Computed properties of Ni2GaAs (Pmc21)

The starting structure is that of NiSi (Pnma), with Si replaced by equal parts of Ga and As in one ordered arrangement.

How was it computed?
VASP relaxed the cell in PBEsol, with PBE PAW potentials (Ni, Ga_d, As), a 450 eV cutoff, Gaussian smearing of 0.1 eV. A copy was also relaxed with the machine-learned potential PET-OMat-S.

Computing times, on virtual CPUs of a shared server
Method | k-points | One run
PBEsol (VASP) | 10×6×7 | 3.7 min on 1 CPU
PET-OMat-S | n/a | under 1 s on 1 CPU
One run is the wall time to compute the 8-atom cell from scratch, at fixed geometry with those k-points, plus any analysis of its bands, orbitals and charges, which differs between methods.

The density of states is a broadened average over interpolated bands, and can be 20% or more from the value at the Fermi level itself. The properties listed below are for a state with no moment on Ni.

Where are the atoms?
The crystal is orthorhombic, Pmc21 (No. 26), with a = 3.515 Å, b = 5.676 Å, c = 5.285 Å. Its sites are Ni 2b (1/2, 0.442, 0.492), 2a (0, 0.063, 0.511); Ga 2b (1/2, 0.149, 0.809); As 2a (0, 0.333, 0.188).

What does the calculation predict?
Formation energy (eV/atom): PBEsol gives −0.382, PET-OMat-S gives −0.316
Volume per atom (Å³): PBEsol gives 13.18, PET-OMat-S gives 13.78
Bulk modulus (GPa): PBEsol gives 147, PET-OMat-S gives 125
Density of states at E_F (states/eV per atom): PBEsol gives 0.35
Shear modulus (GPa): PBEsol gives 63, PET-OMat-S gives 50
Highest phonon at Γ (cm⁻¹): PBEsol gives 284, PET-OMat-S gives 273

It has no band gap in PBEsol, and the states at the Fermi level are mainly Ni d.

What is known of its stability?
At 0 K, PBEsol finds no imaginary vibration at the zone centre.